Computed properties of NbMo2Se4Te2 (Cm)

The starting structure is that of MoSe2 (R3m), with 1/3 of the Se replaced by Te and 1/3 of the Mo replaced by Nb in one ordered arrangement.

The geometry is from r2SCAN+D3(BJ) (our DFT code, 500 eV cutoff) under symmetry constraints. Single-point runs followed with the hybrid HSE06+D3(BJ) (our DFT code). Values from rVV10 (our DFT code) follow a separate relaxation.

Computing times, on virtual CPUs of a shared AMD EPYC server
Method | k-points | One run
r2SCAN+D3(BJ) (our DFT code) | 9×9×9 | 4.3 min on 6 CPUs
r2SCAN+D3(BJ) (VASP) | 9×9×9 | not given
rVV10 (our DFT code) | 9×9×9 | 3.6 min on 4 CPUs
r2SCAN (our DFT code) | 9×9×9 | 3 min on 2 CPUs
HSE06+D3(BJ) (our DFT code) | 9×9×9 | 6.9 min on 16 CPUs
One run is the wall time to compute the 9-atom cell from scratch, at fixed geometry with those k-points, plus any analysis of its bands, orbitals and charges, which differs between methods.

HSE06+D3(BJ) tends to make a metal's bands too wide and its moments too large, so a GGA is often nearer to measurement. The density of states is a broadened average over interpolated bands, and can be 20% or more from the value at the Fermi level itself.

The crystal is monoclinic (Cm). Its primitive cell in extended XYZ format, in Å:
9
Lattice="0 -3.4471 0 -6.7165 1.7235 -0.1329 -1.3164 1.7235 -8.8316" pbc="T T T"
Se -5.696 1.724 -4.387
Se -2.227 0 -3.767
Se -6.118 0 -7.194
Se -2.625 -1.724 -6.601
Nb -7.019 1.724 -2.184
Mo -0.742 -1.724 -4.94
Mo -7.855 1.724 -7.87
Te -5.051 0 -1.339
Te -1.934 -1.724 -0.654

Property | r2SCAN+D3(BJ) | HSE06+D3(BJ) | rVV10
Formation energy (eV/atom) | −0.639 | n/a | −0.489
Volume per atom (Å³) | 22.65 | n/a | 23.65
Density of states at E_F (states/eV per atom) | 0.50 | 0.41 | 0.57

It has no band gap in r2SCAN+D3(BJ), and the states at the Fermi level are mainly Mo d and Nb d. It has none in HSE06+D3(BJ) either.